Relaxed structures: Ti4CN

In Ti4CN, one N atom in 5 was replaced by B or O. All runs used one cell of 30 atoms, in which the atoms and the lattice relaxed.

Ti4CN (I-4m2), relaxed in PBEsol (VASP):
{"group": "I-4m2", "cell": {"a": 4.159, "c": 8.801}, "sites": [["C", "2d", 0, 0.5, 0.75], ["N", "2a", 0, 0, 0], ["Ti", "4e", 0, 0, 0.2324], ["Ti", "4f", 0, 0.5, 0.5151]]}

Ti4CN (I-4m2), relaxed in TPSS (VASP):
{"group": "I-4m2", "cell": {"a": 4.19, "c": 8.847}, "sites": [["C", "2d", 0, 0.5, 0.75], ["N", "2a", 0, 0, 0], ["Ti", "4e", 0, 0, 0.234], ["Ti", "4f", 0, 0.5, 0.5138]]}

B substituting for N in Ti4CN (I-4m2), 1 in 5, relaxed in PBEsol (VASP):
{"group": "I-4", "cell": {"a": 9.361, "c": 8.798}, "sites": [["B", "2a", 0, 0, 0], ["C", "2c", 0, 0.5, 0.25], ["C", "8g", 0.1008, 0.2008, 0.7504], ["N", "8g", 0.097, 0.701, 0.5004], ["Ti", "4e", 0, 0, 0.2427], ["Ti", "4f", 0, 0.5, 0.0153], ["Ti", "8g", 0.0983, 0.7006, 0.2664], ["Ti", "8g", 0.0996, 0.7014, 0.7335], ["Ti", "8g", 0.1009, 0.1998, 0.5147], ["Ti", "8g", 0.1022, 0.206, 0.9864]]}

O substituting for N in Ti4CN (I-4m2), 1 in 5, relaxed in PBEsol (VASP):
{"group": "I-4", "cell": {"a": 9.295, "c": 8.8}, "sites": [["C", "2c", 0, 0.5, 0.25], ["C", "8g", 0.1, 0.1998, 0.7504], ["N", "8g", 0.1001, 0.7, 0.5002], ["O", "2a", 0, 0, 0], ["Ti", "4e", 0, 0, 0.2343], ["Ti", "4f", 0, 0.5, 0.0149], ["Ti", "8g", 0.099, 0.7004, 0.2677], ["Ti", "8g", 0.0993, 0.1993, 0.5153], ["Ti", "8g", 0.1003, 0.7005, 0.7327], ["Ti", "8g", 0.1016, 0.2016, 0.9842]]}

O substituting for N in Ti4CN (I-4m2), 1 in 5, relaxed in TPSS (VASP):
{"group": "I-4", "cell": {"a": 9.365, "c": 8.842}, "sites": [["C", "2c", 0, 0.5, 0.25], ["C", "8g", 0.1, 0.1998, 0.7505], ["N", "8g", 0.0999, 0.7, 0.5001], ["O", "2a", 0, 0, 0], ["Ti", "4e", 0, 0, 0.2358], ["Ti", "4f", 0, 0.5, 0.0135], ["Ti", "8g", 0.0987, 0.7005, 0.266], ["Ti", "8g", 0.0994, 0.1993, 0.514], ["Ti", "8g", 0.1004, 0.7005, 0.7342], ["Ti", "8g", 0.1013, 0.2015, 0.9859]]}
